Relaxed structures: CaZrPt6

One point defect at a time was put into CaZrPt6: Ca vacancy; Pt vacancy (next to 8 Pt and 4 Zr); Pt interstitial. The perfect cell has 32 atoms. Its lattice was held, and the atoms relaxed.

CaZrPt6 (P4/mmm), relaxed in PBE (VASP):
{"group": "P4/mmm", "cell": {"a": 4.073, "c": 8.135}, "sites": [["Ca", "1b", 0, 0, 0.5], ["Pt", "1c", 0.5, 0.5, 0], ["Pt", "1d", 0.5, 0.5, 0.5], ["Pt", "4i", 0, 0.5, 0.2409], ["Zr", "1a", 0, 0, 0]]}

A neutral Ca vacancy in CaZrPt6 (P4/mmm), 32-atom cell, relaxed in PBE (VASP):
{"group": "I4/mmm", "cell": {"a": 8.147, "c": 16.269}, "sites": [["Ca", "2b", 0, 0, 0.5], ["Ca", "4c", 0, 0.5, 0], ["Pt", "8f", 0.25, 0.25, 0.25], ["Pt", "8h", 0.2376, 0.2376, 0], ["Pt", "16n", 0, 0.2444, 0.1269], ["Pt", "16n", 0, 0.251, 0.3708], ["Zr", "4d", 0, 0.5, 0.25], ["Zr", "4e", 0, 0, 0.2506]]}

A neutral Pt vacancy (next to 8 Pt and 4 Zr) in CaZrPt6 (P4/mmm), 32-atom cell, relaxed in PBE (VASP):
{"group": "I4/mmm", "cell": {"a": 8.147, "c": 16.269}, "sites": [["Ca", "8f", 0.25, 0.25, 0.25], ["Pt", "2b", 0, 0, 0.5], ["Pt", "4c", 0, 0.5, 0], ["Pt", "4d", 0, 0.5, 0.25], ["Pt", "4e", 0, 0, 0.25], ["Pt", "16n", 0, 0.244, 0.1191], ["Pt", "16n", 0, 0.2515, 0.3805], ["Zr", "8h", 0.2453, 0.2453, 0]]}

A neutral Pt interstitial in CaZrPt6 (P4/mmm), 32-atom cell, relaxed in PBE (VASP):
{"group": "I4/mmm", "cell": {"a": 8.147, "c": 16.269}, "sites": [["Ca", "8h", 0.2475, 0.2475, 0.5], ["Pt", "2a", 0, 0, 0], ["Pt", "4c", 0, 0.5, 0], ["Pt", "4d", 0, 0.5, 0.25], ["Pt", "4e", 0, 0, 0.258], ["Pt", "4e", 0, 0, 0.4284], ["Pt", "16n", 0, 0.2401, 0.1307], ["Pt", "16n", 0, 0.2831, 0.3675], ["Zr", "8f", 0.25, 0.25, 0.25]]}
